Computed properties of Mo4RuAlN2 (P-6m2)

This crystal was built from Ti4RuAlN2 (P-6m2; itself made from Ti2AlN by substitution) by replacing Ti by Mo.

Structure relaxed by r2SCAN in our DFT code. Also run on that structure: the hybrid HSE06 (our DFT code). Relaxed separately: PBEsol (our DFT code) and the machine-learned potential PET-MAD-S 1.6.

Computing times, on virtual CPUs of a shared Intel Xeon server
Method | k-points | One run
r2SCAN (our DFT code) | 14×14×3 | 76 s on 1 CPU
PBEsol (our DFT code) | 14×14×3 | 49 s on 1 CPU
TM (VASP) | 14×14×3 | not given
HSE06 (our DFT code) | 11×11×3 | 83 s on 4 CPUs
HISS (our DFT code) | 11×11×3 | 86 s on 4 CPUs
PET-MAD-S 1.6 | n/a | under 1 s on 1 CPU
One run is the wall time to compute the 8-atom cell from scratch, at fixed geometry with those k-points, plus any analysis of its bands, orbitals and charges, which differs between methods.

HSE06 tends to make a metal's bands too wide and its moments too large, so a GGA is often nearer to measurement. The density of states is a broadened average over interpolated bands, and can be 20% or more from the value at the Fermi level itself.

Property | r2SCAN | HSE06 | PBEsol | PET-MAD-S 1.6
Formation energy (eV/atom) | −0.176 | n/a | −0.222 | −0.244
Volume per atom (Å³) | 12.55 | n/a | 12.36 | 12.49
Bulk modulus (GPa) | n/a | n/a | 278 | 234
Density of states at E_F (states/eV per atom) | 0.64 | 0.50 | 0.72 | n/a
Shear modulus (GPa) | n/a | n/a | 103 | 98
Debye temperature from elasticity (K) | n/a | n/a | 487 | 474
Highest phonon at Γ (cm⁻¹) | n/a | n/a | 637 | 554

It has no band gap in r2SCAN, and the states at the Fermi level are mainly Mo d. It has none in HSE06 or HISS either.

At 0 K, PET-MAD-S 1.6 finds no imaginary vibration in a supercell of 32 atoms.

{"space_group": "P-6m2 (No. 187)", "abc_angstrom": [2.816, 2.816, 14.615], "angles": [90, 90, 120], "sites": [["N", "2h", 0.3333, 0.6667, 0.2508], ["Al", "1f", 0.6667, 0.3333, 0.5], ["Mo", "2i", 0.6667, 0.3333, 0.1516], ["Mo", "2g", 0, 0, 0.3458], ["Ru", "1a", 0, 0, 0]]}